Relaxed structures: Al5NP4

Films of Al5NP4 with (100) faces were cut to different thicknesses. Each has the bulk's composition, and bare surfaces. Indices refer to the conventional cell of the ordered crystal (Imm2). The in-plane lattice was held at the bulk's, and all atoms relaxed.

The (100) surface of Al5NP4 (Imm2), 3.7 Å film, relaxed in PBE (VASP):
20
Lattice="18.8619 0 0 0 5.2185 0 0 0 14.8645" pbc="T T F"
P 7.445 3.686 5.869
P 11.417 3.686 5.869
P 3.517 3.679 6.376
P 15.345 3.679 6.376
Al 9.431 2.707 6.593
Al 5.611 2.849 7.063
Al 13.251 2.849 7.063
Al 7.76 0.303 7.228
Al 11.102 0.303 7.228
N 9.431 1.046 7.31
Al 1.671 2.913 7.637
Al 17.191 2.913 7.637
N 0 3.655 7.555
Al 3.82 0.24 7.801
Al 15.042 0.24 7.801
Al 0 0.098 8.272
P 5.914 1.069 8.489
P 12.948 1.069 8.489
P 1.986 1.077 8.995
P 16.876 1.077 8.995

The (100) surface of Al5NP4 (Imm2), 5.6 Å film, relaxed in PBE (VASP):
30
Lattice="18.8619 0 0 0 5.2185 0 0 0 16.729" pbc="T T F"
P 3.636 3.982 6.177
P 15.226 3.982 6.177
P 7.662 3.875 6.292
P 11.2 3.875 6.292
Al 1.646 2.919 6.801
Al 5.606 2.879 6.779
Al 13.256 2.879 6.779
Al 17.216 2.919 6.801
N 0 3.702 6.828
Al 9.431 2.497 6.958
P 1.827 1.141 8.365
P 5.748 1.134 8.365
N 9.431 1.147 8.365
P 13.114 1.134 8.365
P 17.035 1.141 8.365
Al 0 4.822 8.365
Al 3.762 5.017 8.365
Al 15.1 5.017 8.365
Al 7.85 5.137 8.365
Al 11.012 5.137 8.365
Al 9.431 2.497 9.771
Al 1.646 2.919 9.928
Al 17.216 2.919 9.928
N 0 3.702 9.901
Al 5.606 2.879 9.95
Al 13.256 2.879 9.95
P 7.662 3.875 10.437
P 11.2 3.875 10.437
P 3.636 3.982 10.552
P 15.226 3.982 10.552

The (100) surface of Al5NP4 (Imm2), 7.5 Å film, relaxed in PBE (VASP):
40
Lattice="18.8619 0 0 0 5.2185 0 0 0 18.5936" pbc="T T F"
P 7.642 3.88 6.153
P 11.22 3.88 6.153
P 3.561 3.976 6.189
P 15.301 3.976 6.189
Al 5.587 2.972 6.821
Al 13.275 2.972 6.821
Al 9.431 2.608 6.97
Al 1.644 2.925 7.031
Al 17.218 2.925 7.031
N 0 3.689 7.139
Al 7.837 0.022 8.099
Al 11.025 0.022 8.099
N 9.431 1.184 8.24
P 5.744 1.188 8.312
P 13.118 1.188 8.312
Al 3.752 5.111 8.265
Al 15.11 5.111 8.265
P 1.793 1.173 8.552
P 17.069 1.173 8.552
Al 0 4.816 8.603
Al 9.431 2.207 9.99
P 7.638 3.782 10.042
P 11.224 3.782 10.042
Al 5.679 2.502 10.328
Al 13.183 2.502 10.328
P 3.687 3.797 10.281
P 15.175 3.797 10.281
N 0 3.794 10.353
Al 1.594 2.632 10.495
Al 17.268 2.632 10.495
N 9.431 1.08 11.454
Al 7.787 0.316 11.563
Al 11.075 0.316 11.563
Al 0 5.217 11.624
Al 3.844 0.363 11.772
Al 15.017 0.363 11.772
P 1.789 1.271 12.441
P 17.073 1.271 12.441
P 5.87 1.367 12.405
P 12.992 1.367 12.405
